Relaxed structures: NiGe

Biaxial strain was applied to NiGe in the (001) plane. Positive strain is tensile. The atoms and the rest of the lattice relaxed, so that the only stress is the imposed one.

NiGe (Pnma), -0.8% biaxial strain in the (001) plane, relaxed in PBE (GPAW):
{"group": "Pnma", "cell": {"a": 5.364, "b": 3.449, "c": 5.878}, "sites": [["Ge", "4c", 0.1897, 0.25, 0.4141], ["Ni", "4c", 0.0057, 0.25, 0.8095]]}

NiGe (Pnma), +0.8% biaxial strain in the (001) plane, relaxed in PBE (GPAW):
{"group": "Pnma", "cell": {"a": 5.45, "b": 3.505, "c": 5.778}, "sites": [["Ge", "4c", 0.1897, 0.25, 0.4108], ["Ni", "4c", 0.006, 0.25, 0.8108]]}

NiGe (Pnma), +1.6% biaxial strain in the (001) plane, relaxed in PBE (GPAW):
{"group": "Pnma", "cell": {"a": 5.493, "b": 3.532, "c": 5.728}, "sites": [["Ge", "4c", 0.1898, 0.25, 0.409], ["Ni", "4c", 0.0061, 0.25, 0.8113]]}

NiGe (Pnma), +1.6% biaxial strain in the (001) plane, other dimensions held, relaxed in PBE (GPAW):
{"group": "Pnma", "cell": {"a": 5.493, "b": 3.532, "c": 5.827}, "sites": [["Ge", "4c", 0.1912, 0.25, 0.411], ["Ni", "4c", 0.0048, 0.25, 0.8095]]}
